Relaxed structures: NaBiTi2O6

In NaBiTi2O6, one Bi atom in 4 was replaced by Si, Ge or Sn. All runs used one cell of 40 atoms, in which the atoms and the lattice relaxed.

NaBiTi2O6 (P4mm), relaxed in r2SCAN+rVV10:
{"group": "P4mm", "cell": {"a": 5.388, "c": 4.217}, "sites": [["Bi", "1b", 0.5, 0.5, 0.0451], ["Na", "1a", 0, 0, 0.0137], ["O", "2c", 0, 0.5, 0.8743], ["O", "4d", 0.2576, 0.2576, 0.3603], ["Ti", "2c", 0, 0.5, 0.4606]]}

Si substituting for Bi in NaBiTi2O6 (P4mm), 1 in 4, spin-polarized, relaxed in r2SCAN:
{"group": "Fmm2", "cell": {"a": 14.907, "b": 15.104, "c": 9.366}, "sites": [["Bi", "4a", 0, 0, 0.7026], ["Bi", "8b", 0.25, 0.25, 0.236], ["Na", "8c", 0, 0.2488, 0.7422], ["Na", "8d", 0.241, 0, 0.2389], ["O", "8c", 0, 0.1086, 0.1068], ["O", "8c", 0, 0.1159, 0.5635], ["O", "8d", 0.1054, 0, 0.0225], ["O", "8d", 0.1282, 0, 0.5824], ["O", "16e", 0.1239, 0.2464, 0.5803], ["O", "16e", 0.1252, 0.1453, 0.8333], ["O", "16e", 0.1425, 0.1302, 0.3313], ["O", "16e", 0.2463, 0.1265, 0.0796], ["Si", "4a", 0, 0, 0.0768], ["Ti", "16e", 0.1275, 0.1353, 0.0176], ["Ti", "16e", 0.1288, 0.1239, 0.5142]]}

Ge substituting for Bi in NaBiTi2O6 (P4mm), 1 in 4, spin-polarized, relaxed in r2SCAN:
{"group": "I4mm", "cell": {"a": 10.686, "c": 8.914}, "sites": [["Bi", "2a", 0, 0, 0.7129], ["Bi", "4b", 0, 0.5, 0.2283], ["Ge", "2a", 0, 0, 0.156], ["Na", "8c", 0.2484, 0.2484, 0.238], ["O", "8c", 0.117, 0.117, 0.0777], ["O", "8c", 0.1221, 0.1221, 0.5688], ["O", "8d", 0, 0.2531, 0.826], ["O", "8d", 0, 0.2654, 0.3192], ["O", "16e", 0.1219, 0.3771, 0.5739], ["Ti", "8d", 0, 0.2504, 0.5112], ["Ti", "8d", 0, 0.2552, 0.02]]}

Ge substituting for Bi in NaBiTi2O6 (P4mm), 1 in 4, spin-polarized, relaxed in PBEsol:
{"group": "I4mm", "cell": {"a": 10.706, "c": 8.683}, "sites": [["Bi", "2a", 0, 0, 0.2168], ["Bi", "4b", 0, 0.5, 0.2325], ["Ge", "2a", 0, 0, 0.6606], ["Na", "8c", 0.2497, 0.2497, 0.743], ["O", "8c", 0.1175, 0.1175, 0.5786], ["O", "8c", 0.1222, 0.1222, 0.0667], ["O", "8d", 0, 0.2514, 0.3227], ["O", "8d", 0, 0.266, 0.8142], ["O", "16e", 0.1217, 0.3769, 0.072], ["Ti", "8d", 0, 0.2501, 0.0122], ["Ti", "8d", 0, 0.2551, 0.5229]]}

Ge substituting for Bi in NaBiTi2O6 (P4mm), 1 in 4, spin-polarized, relaxed in r2SCAN+rVV10:
{"group": "I4mm", "cell": {"a": 10.737, "c": 8.549}, "sites": [["Bi", "2a", 0, 0, 0.2193], ["Bi", "4b", 0, 0.5, 0.2326], ["Ge", "2a", 0, 0, 0.6617], ["Na", "8c", 0.2496, 0.2496, 0.7438], ["O", "8c", 0.1166, 0.1166, 0.5791], ["O", "8c", 0.122, 0.122, 0.0674], ["O", "8d", 0, 0.2503, 0.3206], ["O", "8d", 0, 0.2641, 0.8121], ["O", "16e", 0.1215, 0.3771, 0.0715], ["Ti", "8d", 0, 0.2494, 0.0132], ["Ti", "8d", 0, 0.2546, 0.5241]]}

Ge substituting for Bi in NaBiTi2O6 (P4mm), 1 in 4, spin-polarized, relaxed in HSE06:
{"group": "I4mm", "cell": {"a": 10.611, "c": 9.251}, "sites": [["Bi", "2a", 0, 0, 0.2051], ["Bi", "4b", 0, 0.5, 0.2236], ["Ge", "2a", 0, 0, 0.6471], ["Na", "8c", 0.2463, 0.2463, 0.7343], ["O", "8c", 0.1173, 0.1173, 0.5731], ["O", "8c", 0.1221, 0.1221, 0.0701], ["O", "8d", 0, 0.258, 0.3309], ["O", "8d", 0, 0.2667, 0.8284], ["O", "16e", 0.1223, 0.3774, 0.076], ["Ti", "8d", 0, 0.2516, 0.0111], ["Ti", "8d", 0, 0.2564, 0.5153]]}

Sn substituting for Bi in NaBiTi2O6 (P4mm), 1 in 4, spin-polarized, relaxed in r2SCAN (doubtful):
{"group": "I4mm", "cell": {"a": 10.703, "c": 8.839}, "sites": [["Bi", "2a", 0, 0, 0.7198], ["Bi", "4b", 0, 0.5, 0.2228], ["Na", "8c", 0.2492, 0.2492, 0.2371], ["O", "8c", 0.1207, 0.1207, 0.0743], ["O", "8c", 0.1219, 0.1219, 0.5722], ["O", "8d", 0, 0.251, 0.8218], ["O", "8d", 0, 0.2536, 0.3185], ["O", "16e", 0.1213, 0.378, 0.572], ["Sn", "2a", 0, 0, 0.197], ["Ti", "8d", 0, 0.2492, 0.514], ["Ti", "8d", 0, 0.2521, 0.0175]]}

Sn substituting for Bi in NaBiTi2O6 (P4mm), 1 in 4, spin-polarized, relaxed in PBEsol:
{"group": "I4mm", "cell": {"a": 10.732, "c": 8.573}, "sites": [["Bi", "2a", 0, 0, 0.225], ["Bi", "4b", 0, 0.5, 0.2275], ["Na", "8c", 0.2493, 0.2493, 0.743], ["O", "8c", 0.1209, 0.1209, 0.5725], ["O", "8c", 0.122, 0.122, 0.0709], ["O", "8d", 0, 0.2508, 0.3169], ["O", "8d", 0, 0.2534, 0.8139], ["O", "16e", 0.1212, 0.378, 0.0703], ["Sn", "2a", 0, 0, 0.7027], ["Ti", "8d", 0, 0.2491, 0.0167], ["Ti", "8d", 0, 0.2519, 0.5199]]}

Sn substituting for Bi in NaBiTi2O6 (P4mm), 1 in 4, spin-polarized, relaxed in r2SCAN+rVV10:
{"group": "I4mm", "cell": {"a": 10.753, "c": 8.498}, "sites": [["Bi", "2a", 0, 0, 0.2255], ["Bi", "4b", 0, 0.5, 0.2281], ["Na", "8c", 0.2494, 0.2494, 0.743], ["O", "8c", 0.1204, 0.1204, 0.5731], ["O", "8c", 0.1218, 0.1218, 0.0711], ["O", "8d", 0, 0.2506, 0.3159], ["O", "8d", 0, 0.2533, 0.8127], ["O", "16e", 0.121, 0.3782, 0.0703], ["Sn", "2a", 0, 0, 0.7014], ["Ti", "8d", 0, 0.249, 0.0171], ["Ti", "8d", 0, 0.252, 0.5207]]}

Sn substituting for Bi in NaBiTi2O6 (P4mm), 1 in 4, spin-polarized, relaxed in HSE06:
{"group": "I4mm", "cell": {"a": 10.633, "c": 9.119}, "sites": [["Bi", "2a", 0, 0, 0.2869], ["Bi", "4b", 0, 0.5, 0.2829], ["Na", "8c", 0.2489, 0.2489, 0.7664], ["O", "8c", 0.1209, 0.1209, 0.9259], ["O", "8c", 0.1218, 0.1218, 0.4275], ["O", "8d", 0, 0.252, 0.1725], ["O", "8d", 0, 0.254, 0.675], ["O", "16e", 0.1213, 0.3781, 0.427], ["Sn", "2a", 0, 0, 0.8094], ["Ti", "8d", 0, 0.2496, 0.488], ["Ti", "8d", 0, 0.2524, 0.9853]]}
